Relaxed structures from a DFT study of Ge on Ga's site in Ga2O3 (R-3c)

They can include metastable forms and reference structures, such as a clean host or a free molecule. Learned potentials proposed many of the starting structures, and made any amorphous part.

A periodic cell (Ga31GeO48, charge +1), relaxed in r2SCAN:
80
Lattice="-4.9855 -8.6352 0 -9.971 0 0 -4.9855 -2.8784 -8.9624" pbc="T T T"
Ga -14.954 -8.637 -8.67
Ga -9.981 -8.636 -8.675
Ga -12.456 -4.307 -8.675
Ga -7.469 -4.331 -8.674
O -13.956 -10.086 -7.853
O -16.707 -8.774 -7.851
O -14.199 -7.047 -7.851
O -9.048 -10.129 -7.806
O -11.711 -8.772 -7.843
O -9.22 -7.075 -7.844
O -6.483 -5.76 -7.843
O -11.485 -5.747 -7.845
O -14.214 -4.366 -7.807
O -9.2 -4.448 -7.845
O -6.644 -2.773 -7.806
O -11.709 -2.739 -7.842
Ga -12.456 -7.19 -7.021
Ga -7.484 -7.195 -7.021
Ga -9.965 -2.888 -7.021
Ge -4.983 -2.879 -6.947
Ga -17.419 -10.066 -6.427
Ga -12.485 -10.056 -6.429
Ga -14.956 -5.786 -6.428
Ga -9.969 -5.759 -6.428
O -15.699 -10.207 -5.606
O -10.712 -10.239 -5.632
O -13.224 -8.5 -5.606
O -8.234 -8.517 -5.611
O -15.939 -7.204 -5.605
O -10.949 -7.203 -5.607
O -13.222 -5.885 -5.611
O -8.227 -5.886 -5.608
O -10.729 -4.189 -5.607
O -5.72 -4.164 -5.633
O -13.476 -2.876 -5.63
O -8.449 -2.876 -5.61
Ga -14.955 -8.637 -4.768
Ga -9.958 -8.63 -4.777
Ga -12.46 -4.332 -4.777
Ga -7.487 -4.313 -4.777
Ga -12.46 -7.202 -4.187
Ga -7.473 -7.193 -4.186
Ga -9.973 -2.878 -4.186
Ga -4.985 -2.88 -4.113
O -11.471 -8.647 -3.381
O -6.496 -8.635 -3.36
O -14.196 -7.325 -3.359
O -9.205 -7.327 -3.361
O -11.711 -5.632 -3.36
O -6.716 -5.612 -3.38
O -8.99 -4.312 -3.362
O -4.004 -4.329 -3.365
O -11.719 -3.011 -3.38
O -6.729 -3.001 -3.364
O -9.215 -1.31 -3.359
O -4.219 -1.306 -3.364
Ga -9.969 -5.758 -2.544
Ga -4.991 -5.766 -2.535
Ga -7.48 -1.428 -2.535
Ga -2.479 -1.444 -2.535
Ga -14.955 -8.637 -1.948
Ga -9.956 -8.638 -1.945
Ga -12.468 -4.331 -1.944
Ga -7.483 -4.307 -1.945
O -13.217 -8.761 -1.118
O -8.214 -8.77 -1.103
O -10.712 -7.074 -1.126
O -5.747 -7.072 -1.118
O -13.451 -5.773 -1.101
O -8.461 -5.745 -1.124
O -10.733 -4.461 -1.125
O -5.744 -4.449 -1.127
O -3.246 -2.758 -1.127
O -8.241 -2.736 -1.102
O -10.944 -1.445 -1.117
O -5.96 -1.438 -1.126
Ga -12.441 -7.203 -0.316
Ga -7.483 -7.178 -0.316
Ga -9.983 -2.896 -0.315
Ga -4.983 -2.881 -0.298

A periodic cell (Ga31GeO48, charge -1), relaxed in r2SCAN:
80
Lattice="-4.9855 -8.6352 0 -9.971 0 0 -4.9855 -2.8784 -8.9624" pbc="T T T"
Ga -14.948 -8.637 -8.656
Ga -9.968 -8.597 -8.678
Ga -12.424 -4.334 -8.678
Ga -7.5 -4.339 -8.678
O -8.861 -9.889 -7.882
O -14.095 -4.649 -7.885
O -6.937 -2.732 -7.881
O -14.014 -10.054 -7.82
O -11.696 -8.763 -7.837
O -16.643 -8.734 -7.821
O -14.187 -7.118 -7.822
O -9.194 -7.04 -7.843
O -11.459 -5.781 -7.844
O -6.491 -5.754 -7.837
O -9.233 -4.448 -7.843
O -11.704 -2.751 -7.836
Ge -4.978 -2.877 -7.163
Ga -12.456 -7.202 -7.01
Ga -7.464 -7.195 -7.009
Ga -9.968 -2.876 -7.009
Ga -17.44 -10.064 -6.417
Ga -12.469 -10.081 -6.419
Ga -14.938 -5.766 -6.421
Ga -9.962 -5.759 -6.427
O -15.702 -10.204 -5.584
O -13.215 -8.509 -5.583
O -8.225 -8.494 -5.58
O -15.927 -7.2 -5.584
O -10.942 -7.191 -5.593
O -13.199 -5.897 -5.581
O -8.231 -5.892 -5.594
O -10.714 -4.196 -5.594
O -8.464 -2.885 -5.579
O -10.786 -10.154 -5.514
O -5.745 -4.277 -5.509
O -13.349 -2.842 -5.498
Ga -14.949 -8.637 -4.768
Ga -9.969 -8.627 -4.761
Ga -12.443 -4.319 -4.759
Ga -7.475 -4.33 -4.761
Ga -12.459 -7.196 -4.179
Ga -7.471 -7.203 -4.18
Ga -9.958 -2.879 -4.179
Ga -4.974 -2.878 -4.244
O -6.486 -8.637 -3.351
O -14.194 -7.327 -3.351
O -9.212 -7.318 -3.359
O -11.69 -5.626 -3.36
O -8.985 -4.329 -3.362
O -3.991 -4.306 -3.353
O -6.702 -3.018 -3.354
O -4.235 -1.311 -3.35
O -11.493 -8.616 -3.322
O -6.724 -5.655 -3.321
O -11.666 -3.003 -3.315
O -9.208 -1.306 -3.35
Ga -9.962 -5.758 -2.527
Ga -4.966 -5.75 -2.541
Ga -7.469 -1.454 -2.539
Ga -2.494 -1.434 -2.54
Ga -9.978 -8.638 -1.953
Ga -12.447 -4.304 -1.952
Ga -7.46 -4.335 -1.954
Ga -14.948 -8.637 -1.929
O -8.249 -8.767 -1.161
O -13.424 -5.735 -1.16
O -8.214 -2.776 -1.163
O -13.213 -8.767 -1.101
O -10.721 -7.067 -1.118
O -5.733 -7.071 -1.101
O -8.453 -5.763 -1.118
O -10.714 -4.452 -1.119
O -5.726 -4.447 -1.118
O -3.245 -2.748 -1.117
O -10.942 -1.439 -1.1
O -5.958 -1.445 -1.114
Ga -12.452 -7.168 -0.297
Ga -7.495 -7.208 -0.297
Ga -9.94 -2.9 -0.298
Ga -4.977 -2.879 -0.292

A periodic cell (Ga75GeO114, charge +1), relaxed in r2SCAN:
190
Lattice="7.4783 10.0743 4.4812 12.4638 -1.4392 -4.4812 -4.9855 11.5135 -4.4812" pbc="T T T"
O 8.22 8.587 -7.802
O 5.82 10.177 -7.802
O 8.396 11.46 -7.802
Ge 7.479 10.074 -6.943
Ga 7.478 7.17 -6.428
Ga 4.964 11.529 -6.429
Ga 9.995 11.525 -6.429
O 9.212 4.454 -5.608
O 6.498 5.755 -5.602
O 11.481 5.76 -5.602
O 4.239 7.073 -5.607
O 9.208 7.074 -5.608
O 1.741 8.766 -5.602
O 6.743 8.792 -5.631
O 11.698 8.769 -5.606
O 4.017 10.078 -5.607
O 8.957 10.079 -5.631
O 1.745 11.383 -5.608
O 6.736 11.352 -5.631
O 11.71 11.384 -5.602
O 4.228 13.083 -5.602
O 9.212 13.071 -5.608
O 6.499 14.381 -5.606
O 11.479 14.386 -5.608
O 9.215 15.697 -5.602
Ga 7.479 4.312 -4.774
Ga 12.462 4.315 -4.779
Ga 0 8.639 -4.779
Ga 4.974 8.639 -4.774
Ga 9.974 8.623 -4.774
Ga 2.489 12.956 -4.774
Ga 7.489 12.961 -4.774
Ga 12.469 12.955 -4.774
Ga 9.975 17.269 -4.779
Ga 12.452 1.435 -4.194
Ga 4.985 5.758 -4.186
Ga 9.971 5.752 -4.187
Ga -2.49 10.087 -4.194
Ga 2.489 10.078 -4.187
Ga 12.464 10.074 -4.186
Ga 4.987 14.393 -4.186
Ga 9.977 14.394 -4.187
Ga 12.475 18.702 -4.194
Ga 7.479 10.075 -4.112
O 8.482 -0.017 -3.37
O 10.722 1.297 -3.36
O 8.236 3.004 -3.361
O 13.214 2.992 -3.361
O 5.967 4.32 -3.361
O 10.952 4.314 -3.364
O 3.251 5.63 -3.36
O 8.236 5.625 -3.362
O 13.218 5.622 -3.36
O 0.753 7.332 -3.36
O 5.752 7.339 -3.38
O 10.725 7.325 -3.363
O -1.523 8.649 -3.362
O 3.475 8.638 -3.363
O 8.459 8.629 -3.369
O 13.442 8.635 -3.36
O 0.754 9.948 -3.364
O 5.737 9.949 -3.369
O 10.712 9.948 -3.38
O 3.246 11.644 -3.362
O 8.241 11.647 -3.369
O 13.219 11.643 -3.361
O -1.744 11.656 -3.36
O 5.973 12.938 -3.38
O 0.976 12.954 -3.361
O 10.954 12.955 -3.363
O -1.762 14.252 -3.37
O 3.251 14.262 -3.361
O 8.237 14.261 -3.363
O 13.225 14.266 -3.361
O 5.744 15.959 -3.36
O 10.732 15.963 -3.364
O 15.717 15.989 -3.37
O 8.466 17.271 -3.361
O 13.46 17.271 -3.361
O 10.746 18.583 -3.361
Ga 4.989 2.88 -2.538
Ga 9.97 2.883 -2.536
Ga 14.95 2.882 -2.539
Ga -2.485 7.2 -2.539
Ga 2.491 7.197 -2.534
Ga 7.481 7.187 -2.531
Ga 12.466 7.194 -2.534
Ga 0.005 11.513 -2.536
Ga 4.977 11.518 -2.53
Ga 9.979 11.52 -2.531
Ga 14.955 11.516 -2.538
Ga 2.493 15.829 -2.538
Ga 7.481 15.833 -2.535
Ga 12.462 15.828 -2.536
Ga 9.972 20.141 -2.539
Ga 4.993 -0.002 -1.953
Ga 17.448 12.96 -1.953
Ga -0.005 17.266 -1.953
Ga 2.491 4.316 -1.942
Ga 7.479 4.316 -1.945
Ga 12.462 4.316 -1.947
Ga 0 8.639 -1.947
Ga 4.984 8.632 -1.942
Ga 9.976 8.635 -1.942
Ga 14.96 8.634 -1.942
Ga 2.491 12.954 -1.945
Ga 7.477 12.957 -1.942
Ga 12.467 12.954 -1.945
Ga 4.986 17.273 -1.942
Ga 9.975 17.269 -1.947
O 4.24 1.566 -1.124
O 1.507 2.864 -1.103
O 6.498 2.88 -1.119
O -0.759 4.182 -1.12
O 4.226 4.183 -1.117
O 9.217 4.188 -1.121
O 1.734 5.884 -1.119
O 6.721 5.887 -1.123
O 11.708 5.885 -1.12
O 16.7 5.886 -1.12
O 4.004 7.195 -1.122
O 8.991 7.197 -1.12
O 13.98 7.195 -1.119
O 1.736 8.506 -1.12
O 6.724 8.507 -1.127
O 11.71 8.505 -1.122
O 16.71 8.507 -1.103
O 4.23 10.203 -1.121
O 9.214 10.204 -1.127
O 14.207 10.202 -1.117
O 1.512 11.512 -1.121
O 6.499 11.512 -1.126
O 11.484 11.512 -1.123
O 16.467 11.524 -1.124
O 4.231 12.824 -1.123
O 9.215 12.823 -1.121
O 14.201 12.822 -1.12
O 1.738 14.521 -1.12
O 6.723 14.523 -1.122
O 11.708 14.523 -1.121
O 4.004 15.837 -1.117
O 8.992 15.832 -1.12
O 1.73 17.134 -1.124
O 6.723 17.145 -1.12
O 4.22 18.852 -1.103
O 6.495 20.155 -1.12
Ga 2.515 1.434 -0.317
Ga 4.983 5.755 -0.298
Ga 9.972 5.757 -0.292
Ga 2.493 10.074 -0.292
Ga 7.479 10.075 -0.295
Ga 12.468 10.073 -0.298
Ga 17.444 10.095 -0.317
Ga 4.986 14.396 -0.298
Ga 9.972 14.392 -0.292
Ga 2.478 18.693 -0.317
Ga 4.982 2.88 0.294
Ga 2.49 7.197 0.296
Ga 7.479 7.195 0.295
Ga 12.466 7.193 0.296
Ga 4.985 11.515 0.295
Ga 9.973 11.514 0.295
Ga 14.959 11.51 0.294
Ga 2.496 15.835 0.294
Ga 7.481 15.834 0.296
O 5.738 4.445 1.119
O 3.471 5.755 1.119
O 8.46 5.759 1.125
O 5.743 7.066 1.119
O 10.727 7.067 1.126
O 3.25 8.766 1.126
O 8.234 8.766 1.123
O 13.224 8.764 1.119
O 5.968 10.075 1.123
O 10.953 10.075 1.119
O 3.252 11.383 1.125
O 8.235 11.383 1.123
O 13.225 11.382 1.119
O 5.741 13.083 1.119
O 10.726 13.082 1.126
O 3.474 14.397 1.119
O 8.46 14.392 1.125
O 5.742 15.706 1.119
Ga 4.988 8.633 1.941
Ga 9.973 8.638 1.941
Ga 7.476 12.952 1.941
Ga 7.479 10.075 2.531
O 6.505 8.634 3.367
O 9.214 9.95 3.367
O 6.719 11.638 3.367

A periodic cell (Ga31GeO48, charge +1), relaxed in HSE06:
80
Lattice="-4.9855 -8.6352 0 -9.971 0 0 -4.9855 -2.8784 -8.9624" pbc="T T T"
Ga -14.954 -8.636 -8.67
Ga -9.98 -8.641 -8.671
Ga -12.46 -4.307 -8.671
Ga -7.466 -4.325 -8.671
O -13.956 -10.084 -7.852
O -16.705 -8.775 -7.851
O -14.2 -7.046 -7.851
O -9.054 -10.136 -7.8
O -11.713 -8.77 -7.843
O -9.22 -7.077 -7.844
O -6.486 -5.762 -7.846
O -11.487 -5.746 -7.845
O -14.216 -4.359 -7.799
O -9.199 -4.447 -7.845
O -6.635 -2.776 -7.8
O -11.707 -2.738 -7.844
Ga -12.457 -7.189 -7.023
Ga -7.485 -7.197 -7.023
Ga -9.964 -2.888 -7.023
Ge -4.984 -2.879 -6.948
Ga -17.422 -10.065 -6.429
Ga -12.482 -10.06 -6.429
Ga -14.959 -5.785 -6.428
Ga -9.969 -5.759 -6.428
O -15.702 -10.207 -5.607
O -10.708 -10.242 -5.635
O -13.222 -8.504 -5.606
O -8.234 -8.517 -5.61
O -15.938 -7.205 -5.605
O -10.948 -7.203 -5.607
O -13.224 -5.884 -5.61
O -8.227 -5.886 -5.609
O -10.731 -4.19 -5.608
O -5.718 -4.161 -5.636
O -13.48 -2.876 -5.635
O -8.449 -2.877 -5.609
Ga -14.954 -8.637 -4.769
Ga -9.958 -8.63 -4.779
Ga -12.461 -4.331 -4.779
Ga -7.487 -4.314 -4.78
Ga -12.46 -7.202 -4.187
Ga -7.471 -7.193 -4.187
Ga -9.974 -2.878 -4.187
Ga -4.983 -2.879 -4.11
O -11.472 -8.647 -3.382
O -6.495 -8.635 -3.361
O -14.195 -7.325 -3.359
O -9.204 -7.327 -3.361
O -11.713 -5.632 -3.36
O -6.715 -5.613 -3.381
O -8.989 -4.31 -3.361
O -4.005 -4.327 -3.363
O -11.719 -3.009 -3.382
O -6.725 -3.002 -3.363
O -9.214 -1.31 -3.359
O -4.22 -1.306 -3.362
Ga -9.969 -5.758 -2.547
Ga -4.992 -5.767 -2.537
Ga -7.479 -1.429 -2.537
Ga -2.479 -1.443 -2.536
Ga -14.955 -8.637 -1.944
Ga -9.957 -8.638 -1.942
Ga -12.469 -4.329 -1.942
Ga -7.48 -4.308 -1.942
O -13.214 -8.761 -1.12
O -8.215 -8.767 -1.103
O -10.714 -7.073 -1.126
O -5.748 -7.072 -1.12
O -13.451 -5.773 -1.101
O -8.46 -5.747 -1.125
O -10.733 -4.46 -1.127
O -5.742 -4.449 -1.125
O -3.247 -2.756 -1.126
O -8.242 -2.738 -1.101
O -10.945 -1.447 -1.119
O -5.961 -1.438 -1.125
Ga -12.441 -7.204 -0.316
Ga -7.481 -7.178 -0.316
Ga -9.985 -2.896 -0.316
Ga -4.984 -2.88 -0.296

A periodic cell (Ga31GeO48, net moment 1 μB), relaxed in HSE06:
80
Lattice="-4.9855 -8.6352 0 -9.971 0 0 -4.9855 -2.8784 -8.9624" pbc="T T T"
Ga -14.954 -8.636 -8.668
Ga -9.978 -8.635 -8.674
Ga -12.456 -4.311 -8.673
Ga -7.472 -4.327 -8.673
O -13.962 -10.083 -7.85
O -9.042 -10.121 -7.813
O -16.701 -8.771 -7.848
O -11.71 -8.769 -7.843
O -14.2 -7.052 -7.848
O -9.218 -7.074 -7.845
O -11.485 -5.75 -7.847
O -6.489 -5.761 -7.845
O -14.21 -4.378 -7.811
O -9.202 -4.446 -7.844
O -6.658 -2.77 -7.81
O -11.708 -2.742 -7.843
Ga -12.457 -7.19 -7.022
Ga -7.484 -7.196 -7.022
Ga -9.966 -2.886 -7.022
Ge -4.983 -2.88 -6.962
Ga -17.422 -10.065 -6.426
Ga -12.484 -10.06 -6.426
Ga -14.957 -5.785 -6.426
Ga -9.969 -5.759 -6.428
O -15.701 -10.206 -5.605
O -10.715 -10.231 -5.629
O -13.224 -8.503 -5.604
O -8.236 -8.517 -5.608
O -15.938 -7.205 -5.602
O -10.948 -7.2 -5.605
O -13.221 -5.884 -5.608
O -8.229 -5.888 -5.606
O -10.729 -4.191 -5.607
O -5.725 -4.172 -5.63
O -13.464 -2.875 -5.623
O -8.449 -2.878 -5.606
Ga -14.954 -8.637 -4.77
Ga -9.962 -8.63 -4.777
Ga -12.459 -4.328 -4.777
Ga -7.485 -4.317 -4.777
Ga -12.461 -7.2 -4.187
Ga -7.474 -7.195 -4.187
Ga -9.971 -2.878 -4.187
Ga -4.982 -2.879 -4.125
O -11.476 -8.644 -3.376
O -6.497 -8.636 -3.361
O -14.196 -7.324 -3.359
O -9.206 -7.325 -3.36
O -11.709 -5.632 -3.36
O -6.718 -5.62 -3.373
O -8.992 -4.314 -3.363
O -4.005 -4.325 -3.365
O -11.711 -3.008 -3.373
O -6.723 -3.002 -3.363
O -9.215 -1.311 -3.36
O -4.221 -1.308 -3.361
Ga -9.969 -5.758 -2.544
Ga -4.989 -5.764 -2.537
Ga -7.479 -1.431 -2.538
Ga -2.481 -1.442 -2.537
Ga -14.954 -8.637 -1.946
Ga -9.959 -8.638 -1.944
Ga -12.467 -4.328 -1.944
Ga -7.48 -4.31 -1.944
O -13.215 -8.762 -1.121
O -8.219 -8.767 -1.11
O -10.716 -7.073 -1.126
O -5.747 -7.073 -1.12
O -13.447 -5.769 -1.107
O -8.458 -5.748 -1.124
O -10.731 -4.457 -1.126
O -5.741 -4.447 -1.127
O -3.248 -2.757 -1.127
O -8.239 -2.742 -1.11
O -10.944 -1.443 -1.118
O -5.958 -1.439 -1.125
Ga -12.444 -7.201 -0.314
Ga -7.482 -7.181 -0.314
Ga -9.98 -2.893 -0.314
Ga -4.983 -2.88 -0.296

A periodic cell (Ga31GeO48, charge -1), relaxed in HSE06:
80
Lattice="-4.9855 -8.6352 0 -9.971 0 0 -4.9855 -2.8784 -8.9624" pbc="T T T"
Ga -14.948 -8.637 -8.654
Ga -9.965 -8.594 -8.677
Ga -12.419 -4.336 -8.676
Ga -7.502 -4.341 -8.677
O -8.849 -9.875 -7.887
O -14.087 -4.667 -7.89
O -6.954 -2.729 -7.887
O -14.021 -10.052 -7.818
O -11.69 -8.765 -7.834
O -16.638 -8.729 -7.819
O -14.186 -7.125 -7.819
O -9.194 -7.038 -7.841
O -11.458 -5.784 -7.843
O -6.491 -5.751 -7.834
O -9.235 -4.447 -7.841
O -11.706 -2.754 -7.832
Ge -4.978 -2.878 -7.179
Ga -12.457 -7.205 -7.012
Ga -7.461 -7.194 -7.011
Ga -9.97 -2.874 -7.011
Ga -17.439 -10.063 -6.416
Ga -12.47 -10.081 -6.417
Ga -14.937 -5.767 -6.418
Ga -9.962 -5.758 -6.425
O -15.703 -10.204 -5.582
O -13.215 -8.51 -5.581
O -8.226 -8.494 -5.58
O -15.927 -7.199 -5.582
O -10.942 -7.191 -5.594
O -13.199 -5.898 -5.582
O -8.232 -5.892 -5.594
O -10.715 -4.196 -5.594
O -8.463 -2.887 -5.579
O -10.789 -10.151 -5.507
O -5.747 -4.283 -5.503
O -13.346 -2.842 -5.493
Ga -14.948 -8.637 -4.771
Ga -9.971 -8.627 -4.762
Ga -12.442 -4.32 -4.761
Ga -7.475 -4.331 -4.762
Ga -12.459 -7.194 -4.18
Ga -7.471 -7.202 -4.179
Ga -9.956 -2.878 -4.179
Ga -4.975 -2.88 -4.247
O -6.487 -8.637 -3.352
O -14.192 -7.327 -3.351
O -9.214 -7.317 -3.362
O -11.688 -5.625 -3.363
O -8.985 -4.331 -3.364
O -3.989 -4.306 -3.354
O -6.704 -3.019 -3.354
O -9.208 -1.306 -3.351
O -4.236 -1.31 -3.353
O -11.495 -8.614 -3.318
O -6.724 -5.656 -3.314
O -11.664 -3.003 -3.313
Ga -9.962 -5.758 -2.526
Ga -4.962 -5.75 -2.543
Ga -7.47 -1.457 -2.544
Ga -2.497 -1.433 -2.543
Ga -9.98 -8.638 -1.952
Ga -12.447 -4.303 -1.951
Ga -7.46 -4.334 -1.952
Ga -14.948 -8.637 -1.929
O -8.252 -8.769 -1.166
O -13.422 -5.734 -1.165
O -8.212 -2.775 -1.168
O -13.216 -8.768 -1.097
O -10.725 -7.067 -1.118
O -5.731 -7.074 -1.098
O -8.451 -5.766 -1.118
O -10.712 -4.448 -1.118
O -5.725 -4.449 -1.116
O -3.246 -2.747 -1.115
O -10.942 -1.436 -1.097
O -5.96 -1.447 -1.114
Ga -12.454 -7.165 -0.296
Ga -7.499 -7.212 -0.297
Ga -9.935 -2.898 -0.298
Ga -4.977 -2.879 -0.291

A periodic cell (Ga31GeO48, charge +1), relaxed in DD-RSH-CAM:
80
Lattice="-4.9855 -8.6352 0 -9.971 0 0 -4.9855 -2.8784 -8.9624" pbc="T T T"
Ga -14.953 -8.636 -8.672
Ga -9.98 -8.642 -8.672
Ga -12.459 -4.306 -8.672
Ga -7.465 -4.326 -8.672
O -13.952 -10.084 -7.852
O -16.706 -8.778 -7.851
O -14.201 -7.042 -7.851
O -9.056 -10.14 -7.797
O -11.714 -8.772 -7.843
O -9.221 -7.075 -7.845
O -6.484 -5.763 -7.846
O -11.485 -5.747 -7.845
O -14.217 -4.356 -7.796
O -9.199 -4.449 -7.845
O -6.631 -2.774 -7.797
O -11.708 -2.735 -7.844
Ga -12.457 -7.189 -7.021
Ga -7.485 -7.198 -7.021
Ga -9.963 -2.888 -7.021
Ge -4.983 -2.88 -6.949
Ga -17.422 -10.065 -6.431
Ga -12.482 -10.06 -6.43
Ga -14.959 -5.785 -6.43
Ga -9.969 -5.758 -6.43
O -15.703 -10.21 -5.606
O -10.704 -10.247 -5.64
O -13.221 -8.503 -5.605
O -8.234 -8.516 -5.609
O -15.94 -7.203 -5.605
O -10.95 -7.203 -5.607
O -13.224 -5.886 -5.61
O -8.227 -5.889 -5.609
O -10.731 -4.188 -5.608
O -5.716 -4.155 -5.64
O -13.486 -2.877 -5.64
O -8.451 -2.877 -5.609
Ga -14.955 -8.637 -4.769
Ga -9.959 -8.63 -4.777
Ga -12.462 -4.331 -4.777
Ga -7.487 -4.314 -4.779
Ga -12.46 -7.202 -4.189
Ga -7.47 -7.193 -4.188
Ga -9.973 -2.877 -4.188
Ga -4.982 -2.879 -4.112
O -11.47 -8.648 -3.383
O -6.493 -8.636 -3.361
O -14.196 -7.327 -3.36
O -9.204 -7.329 -3.361
O -11.713 -5.629 -3.36
O -6.716 -5.61 -3.382
O -8.986 -4.311 -3.361
O -4.003 -4.326 -3.363
O -11.719 -3.011 -3.382
O -6.724 -3.004 -3.363
O -9.215 -1.307 -3.36
O -4.221 -1.304 -3.362
Ga -9.968 -5.758 -2.546
Ga -4.992 -5.767 -2.536
Ga -7.479 -1.43 -2.536
Ga -2.479 -1.444 -2.535
Ga -14.955 -8.637 -1.945
Ga -9.957 -8.637 -1.943
Ga -12.469 -4.329 -1.943
Ga -7.481 -4.307 -1.943
O -13.213 -8.764 -1.12
O -8.214 -8.77 -1.102
O -10.714 -7.071 -1.125
O -5.747 -7.069 -1.12
O -13.453 -5.773 -1.1
O -8.462 -5.747 -1.125
O -10.732 -4.463 -1.126
O -5.741 -4.452 -1.125
O -3.247 -2.755 -1.125
O -8.242 -2.736 -1.1
O -10.947 -1.447 -1.119
O -5.963 -1.437 -1.125
Ga -12.442 -7.204 -0.315
Ga -7.481 -7.178 -0.315
Ga -9.986 -2.896 -0.315
Ga -4.984 -2.88 -0.295

A periodic cell (Ga31GeO48, charge -1), relaxed in DD-RSH-CAM:
80
Lattice="-4.9855 -8.6352 0 -9.971 0 0 -4.9855 -2.8784 -8.9624" pbc="T T T"
Ga -14.947 -8.637 -8.654
Ga -9.962 -8.593 -8.679
Ga -12.418 -4.338 -8.678
Ga -7.504 -4.339 -8.678
O -8.842 -9.871 -7.89
O -14.086 -4.675 -7.894
O -6.961 -2.725 -7.89
O -14.021 -10.052 -7.819
O -11.69 -8.766 -7.835
O -16.637 -8.729 -7.82
O -14.186 -7.124 -7.82
O -9.194 -7.034 -7.841
O -11.454 -5.785 -7.843
O -6.49 -5.751 -7.834
O -9.236 -4.45 -7.841
O -11.707 -2.752 -7.832
Ge -4.979 -2.878 -7.184
Ga -12.457 -7.206 -7.011
Ga -7.461 -7.194 -7.01
Ga -9.97 -2.874 -7.009
Ga -17.438 -10.06 -6.416
Ga -12.473 -10.08 -6.418
Ga -14.937 -5.769 -6.42
Ga -9.963 -5.757 -6.426
O -15.701 -10.206 -5.582
O -13.215 -8.508 -5.58
O -8.225 -8.491 -5.579
O -15.929 -7.2 -5.581
O -10.944 -7.191 -5.594
O -13.197 -5.901 -5.582
O -8.231 -5.895 -5.593
O -10.714 -4.194 -5.593
O -8.466 -2.887 -5.579
O -10.791 -10.151 -5.504
O -5.747 -4.285 -5.499
O -13.344 -2.841 -5.49
Ga -14.949 -8.637 -4.768
Ga -9.972 -8.626 -4.761
Ga -12.442 -4.321 -4.76
Ga -7.476 -4.332 -4.76
Ga -12.458 -7.194 -4.181
Ga -7.47 -7.201 -4.18
Ga -9.956 -2.878 -4.179
Ga -4.975 -2.88 -4.247
O -6.485 -8.638 -3.352
O -14.193 -7.328 -3.351
O -9.215 -7.318 -3.363
O -11.688 -5.622 -3.363
O -8.983 -4.331 -3.364
O -3.985 -4.308 -3.354
O -6.706 -3.021 -3.355
O -9.208 -1.303 -3.351
O -4.236 -1.305 -3.353
O -11.494 -8.615 -3.317
O -6.724 -5.653 -3.314
O -11.666 -3.004 -3.313
Ga -9.962 -5.759 -2.525
Ga -4.961 -5.751 -2.542
Ga -7.47 -1.458 -2.542
Ga -2.497 -1.433 -2.541
Ga -9.981 -8.638 -1.954
Ga -12.447 -4.302 -1.953
Ga -7.459 -4.335 -1.954
Ga -14.948 -8.636 -1.931
O -8.253 -8.771 -1.167
O -13.423 -5.732 -1.167
O -8.21 -2.776 -1.169
O -13.215 -8.771 -1.097
O -10.725 -7.064 -1.118
O -5.731 -7.072 -1.097
O -8.453 -5.765 -1.119
O -10.71 -4.451 -1.119
O -5.723 -4.452 -1.115
O -3.245 -2.744 -1.113
O -10.944 -1.435 -1.097
O -5.962 -1.447 -1.113
Ga -12.454 -7.164 -0.295
Ga -7.501 -7.212 -0.297
Ga -9.935 -2.9 -0.297
Ga -4.978 -2.879 -0.289

A periodic cell (Ga31GeO48, net moment 1 μB), relaxed in DD-RSH-CAM:
80
Lattice="-4.9855 -8.6352 0 -9.971 0 0 -4.9855 -2.8784 -8.9624" pbc="T T T"
Ga -14.955 -8.636 -8.672
Ga -9.983 -8.639 -8.677
Ga -12.458 -4.305 -8.677
Ga -7.468 -4.329 -8.677
O -13.956 -10.084 -7.851
O -9.06 -10.14 -7.801
O -16.706 -8.775 -7.847
O -11.713 -8.769 -7.845
O -9.22 -7.076 -7.845
O -14.201 -7.045 -7.848
O -6.487 -5.763 -7.848
O -11.487 -5.747 -7.848
O -14.217 -4.351 -7.797
O -9.199 -4.446 -7.844
O -6.633 -2.778 -7.798
O -11.707 -2.738 -7.844
Ga -12.457 -7.189 -7.019
Ga -7.485 -7.196 -7.019
Ga -9.965 -2.887 -7.019
Ge -4.985 -2.878 -6.946
Ga -17.422 -10.068 -6.431
Ga -12.482 -10.06 -6.432
Ga -14.959 -5.786 -6.431
Ga -9.968 -5.759 -6.431
O -15.703 -10.207 -5.605
O -10.706 -10.242 -5.64
O -13.222 -8.505 -5.605
O -8.233 -8.518 -5.61
O -15.937 -7.203 -5.601
O -10.948 -7.202 -5.605
O -13.224 -5.886 -5.609
O -8.227 -5.887 -5.608
O -10.73 -4.191 -5.609
O -5.719 -4.16 -5.642
O -13.478 -2.878 -5.634
O -8.449 -2.875 -5.606
Ga -14.954 -8.638 -4.764
Ga -9.958 -8.628 -4.774
Ga -12.459 -4.332 -4.774
Ga -7.487 -4.315 -4.775
Ga -12.461 -7.202 -4.191
Ga -7.473 -7.193 -4.191
Ga -9.974 -2.878 -4.191
Ga -4.982 -2.878 -4.119
O -11.473 -8.646 -3.382
O -6.498 -8.636 -3.363
O -14.196 -7.323 -3.359
O -9.204 -7.326 -3.36
O -11.712 -5.632 -3.361
O -6.716 -5.615 -3.378
O -8.99 -4.311 -3.364
O -4.006 -4.325 -3.365
O -11.716 -3.008 -3.377
O -6.722 -3 -3.361
O -9.214 -1.311 -3.36
O -4.22 -1.308 -3.361
Ga -9.969 -5.757 -2.544
Ga -4.991 -5.765 -2.533
Ga -7.479 -1.429 -2.533
Ga -2.479 -1.442 -2.532
Ga -14.954 -8.638 -1.95
Ga -9.957 -8.639 -1.946
Ga -12.468 -4.329 -1.946
Ga -7.48 -4.309 -1.946
O -13.215 -8.761 -1.121
O -8.215 -8.766 -1.104
O -10.712 -7.073 -1.127
O -5.747 -7.074 -1.121
O -13.448 -5.773 -1.101
O -8.46 -5.746 -1.123
O -10.732 -4.461 -1.127
O -5.742 -4.449 -1.125
O -3.247 -2.758 -1.126
O -8.242 -2.74 -1.105
O -10.944 -1.445 -1.118
O -5.959 -1.437 -1.122
Ga -12.439 -7.205 -0.314
Ga -7.481 -7.176 -0.313
Ga -9.985 -2.897 -0.314
Ga -4.983 -2.88 -0.293
